Relaxed structures: W4Ir5Zn

One point defect at a time was put into W4Ir5Zn: Ir vacancy (site 2 of 3); C interstitial. The perfect cell has 40 atoms. Its lattice was held, and the atoms relaxed.

W4Ir5Zn (P4/mmm), relaxed in PBEsol:
{"group": "P4/mmm", "cell": {"a": 2.769, "c": 18.895}, "sites": [["Ir", "1c", 0.5, 0.5, 0], ["Ir", "2h", 0.5, 0.5, 0.2039], ["Ir", "2h", 0.5, 0.5, 0.4044], ["W", "2g", 0, 0, 0.1027], ["W", "2g", 0, 0, 0.3081], ["Zn", "1b", 0, 0, 0.5]]}

A neutral Ir vacancy (site 2 of 3) in W4Ir5Zn (P4/mmm), 40-atom cell, relaxed in r2SCAN:
{"group": "I4mm", "cell": {"a": 5.56, "c": 37.875}, "sites": [["Ir", "2a", 0, 0, 0.0478], ["Ir", "2a", 0, 0, 0.1485], ["Ir", "2a", 0, 0, 0.2509], ["Ir", "2a", 0, 0, 0.451], ["Ir", "2a", 0, 0, 0.5475], ["Ir", "2a", 0, 0, 0.6484], ["Ir", "2a", 0, 0, 0.7525], ["Ir", "2a", 0, 0, 0.8521], ["Ir", "2a", 0, 0, 0.9506], ["Ir", "4b", 0, 0.5, 0.0476], ["Ir", "4b", 0, 0.5, 0.1482], ["Ir", "4b", 0, 0.5, 0.2503], ["Ir", "4b", 0, 0.5, 0.3522], ["Ir", "4b", 0, 0.5, 0.4516], ["W", "8c", 0.2489, 0.2489, 0.3022], ["W", "8c", 0.2499, 0.2499, 0.199], ["W", "8c", 0.25, 0.25, 0.5959], ["W", "8c", 0.25, 0.25, 0.4033], ["Zn", "8c", 0.2499, 0.2499, 0.9994]]}

A neutral Ir vacancy (site 2 of 3) in W4Ir5Zn (P4/mmm), 40-atom cell, relaxed in PBEsol:
{"group": "I4mm", "cell": {"a": 5.537, "c": 37.79}, "sites": [["Ir", "2a", 0, 0, 0.0479], ["Ir", "2a", 0, 0, 0.1486], ["Ir", "2a", 0, 0, 0.2509], ["Ir", "2a", 0, 0, 0.4508], ["Ir", "2a", 0, 0, 0.5476], ["Ir", "2a", 0, 0, 0.6485], ["Ir", "2a", 0, 0, 0.7523], ["Ir", "2a", 0, 0, 0.8519], ["Ir", "2a", 0, 0, 0.9504], ["Ir", "4b", 0, 0.5, 0.0478], ["Ir", "4b", 0, 0.5, 0.1484], ["Ir", "4b", 0, 0.5, 0.2503], ["Ir", "4b", 0, 0.5, 0.3521], ["Ir", "4b", 0, 0.5, 0.4514], ["W", "8c", 0.249, 0.249, 0.3021], ["W", "8c", 0.2499, 0.2499, 0.199], ["W", "8c", 0.2499, 0.2499, 0.9031], ["W", "8c", 0.25, 0.25, 0.0961], ["Zn", "8c", 0.2498, 0.2498, 0.9994]]}

A neutral C interstitial in W4Ir5Zn (P4/mmm), 40-atom cell, relaxed in r2SCAN:
{"group": "I4mm", "cell": {"a": 5.56, "c": 37.875}, "sites": [["C", "2a", 0, 0, 0.7006], ["Ir", "2a", 0, 0, 0.0479], ["Ir", "2a", 0, 0, 0.1483], ["Ir", "2a", 0, 0, 0.2523], ["Ir", "2a", 0, 0, 0.3547], ["Ir", "2a", 0, 0, 0.4541], ["Ir", "2a", 0, 0, 0.548], ["Ir", "2a", 0, 0, 0.6452], ["Ir", "2a", 0, 0, 0.7556], ["Ir", "2a", 0, 0, 0.8544], ["Ir", "2a", 0, 0, 0.9541], ["Ir", "4b", 0, 0.5, 0.0482], ["Ir", "4b", 0, 0.5, 0.1484], ["Ir", "4b", 0, 0.5, 0.2523], ["Ir", "4b", 0, 0.5, 0.3542], ["Ir", "4b", 0, 0.5, 0.4541], ["W", "8c", 0.2383, 0.2383, 0.1999], ["W", "8c", 0.2496, 0.2496, 0.3038], ["W", "8c", 0.25, 0.25, 0.0961], ["W", "8c", 0.25, 0.25, 0.9062], ["Zn", "8c", 0.2499, 0.2499, 0.5011]]}

A neutral C interstitial in W4Ir5Zn (P4/mmm), 40-atom cell, relaxed in PBEsol:
{"group": "I4mm", "cell": {"a": 5.537, "c": 37.79}, "sites": [["C", "2a", 0, 0, 0.7006], ["Ir", "2a", 0, 0, 0.0481], ["Ir", "2a", 0, 0, 0.1485], ["Ir", "2a", 0, 0, 0.2522], ["Ir", "2a", 0, 0, 0.3545], ["Ir", "2a", 0, 0, 0.454], ["Ir", "2a", 0, 0, 0.5482], ["Ir", "2a", 0, 0, 0.6455], ["Ir", "2a", 0, 0, 0.7554], ["Ir", "2a", 0, 0, 0.8543], ["Ir", "2a", 0, 0, 0.9539], ["Ir", "4b", 0, 0.5, 0.0484], ["Ir", "4b", 0, 0.5, 0.1485], ["Ir", "4b", 0, 0.5, 0.2524], ["Ir", "4b", 0, 0.5, 0.3541], ["Ir", "4b", 0, 0.5, 0.4539], ["W", "8c", 0.2389, 0.2389, 0.2], ["W", "8c", 0.2496, 0.2496, 0.3037], ["W", "8c", 0.25, 0.25, 0.906], ["W", "8c", 0.25, 0.25, 0.0963], ["Zn", "8c", 0.2499, 0.2499, 0.5011]]}
